Orthorhombic Tl2Cu2GeTe4 from first principles

The starting structure is a calculated one, made by putting other elements into a structure from the Materials Project or the Crystallography Open Database and relaxing it with the learned potential PET-OMat.

How was it computed?
Structure relaxed by HSE06 in a DFT program. Also run on that structure: the hybrid HISS. Relaxed separately: r2SCAN and the machine-learned potential MACE-MPA-0.

Computing times, on virtual CPUs of a shared AMD EPYC server
Method | k-points | One run
HSE06 | 5×5×5 | 89 s on 6 CPUs
r2SCAN | 5×5×5 | 1.9 min on 1 CPU
HISS | 3×3×3 | 73 s on 2 CPUs
MACE-MPA-0 | n/a | under 1 s on 1 CPU
One run is the wall time to compute the 9-atom cell from scratch, at fixed geometry with those k-points, plus any analysis of its bands, orbitals and charges, which differs between methods. Semilocal runs correct the energies, forces and stresses of HISS for a coarse k-mesh, and a single run's time leaves them out.

Spin-orbit coupling is left out of the properties listed below, though the crystal holds Te and Tl. HISS is a doubly range-separated hybrid on PBE, with exact exchange only at middle range.

Where are the atoms?
{"space_group": "Fmm2 (No. 42)", "abc_angstrom": [11.734, 12.289, 7.1], "angles": [90, 90, 90], "sites": [["Cu", "8d", 0.115, 0, 0.0771], ["Ge", "4a", 0, 0, 0.4992], ["Te", "8c", 0, 0.1605, 0.2561], ["Te", "8d", 0.3256, 0, 0.2264], ["Tl", "8b", 0.25, 0.25, 0.4979]]}

Ge has 4 Te at 2.61 to 2.62 Å.

What does the calculation predict?
Property | Method and value
Band gap (eV) | HSE06 gives 0.72, r2SCAN gives 0.11, HISS gives 0.91
Formation energy (eV/atom) | HSE06 gives −0.243, r2SCAN gives −0.192, MACE-MPA-0 gives −0.181
Volume per atom (Å³) | HSE06 gives 28.44, r2SCAN gives 28.20, MACE-MPA-0 gives 29.54
Bulk modulus (GPa) | MACE-MPA-0 gives 26
Harmonic-mean electron mass (m_e) | HISS gives 0.309
Highest TO phonon at Γ (cm⁻¹) | MACE-MPA-0 gives 195

What is known of its stability?
At 0 K, PBEsol in a DFT program finds no imaginary vibration at the zone centre.